Relaxed structures: TiB2

In TiB2, one Ti atom in 8 was replaced by Rh or Er. All runs used one cell of 24 atoms, in which the atoms and the lattice relaxed.

Rh substituting for Ti in TiB2 (P6/mmm), 1 in 8, relaxed in r2SCAN (VASP):
{"group": "P6/mmm", "cell": {"a": 6.068, "c": 6.448}, "sites": [["B", "4h", "1/3", "2/3", 0.2495], ["B", "12o", 0.1679, 0.3359, 0.2546], ["Rh", "1a", 0, 0, 0], ["Ti", "1b", 0, 0, 0.5], ["Ti", "3f", 0, 0.5, 0], ["Ti", "3g", 0, 0.5, 0.5]]}

Rh substituting for Ti in TiB2 (P6/mmm), 1 in 8, relaxed in PBEsol (VASP):
{"group": "P6/mmm", "cell": {"a": 6.052, "c": 6.363}, "sites": [["B", "4h", "1/3", "2/3", 0.2491], ["B", "12o", 0.168, 0.336, 0.2547], ["Rh", "1a", 0, 0, 0], ["Ti", "1b", 0, 0, 0.5], ["Ti", "3f", 0, 0.5, 0], ["Ti", "3g", 0, 0.5, 0.5]]}

Rh substituting for Ti in TiB2 (P6/mmm), 1 in 8, relaxed in r2SCAN-L (VASP):
{"group": "P6/mmm", "cell": {"a": 6.061, "c": 6.467}, "sites": [["B", "4h", "1/3", "2/3", 0.2496], ["B", "12o", 0.168, 0.336, 0.2549], ["Rh", "1a", 0, 0, 0], ["Ti", "1b", 0, 0, 0.5], ["Ti", "3f", 0, 0.5, 0], ["Ti", "3g", 0, 0.5, 0.5]]}
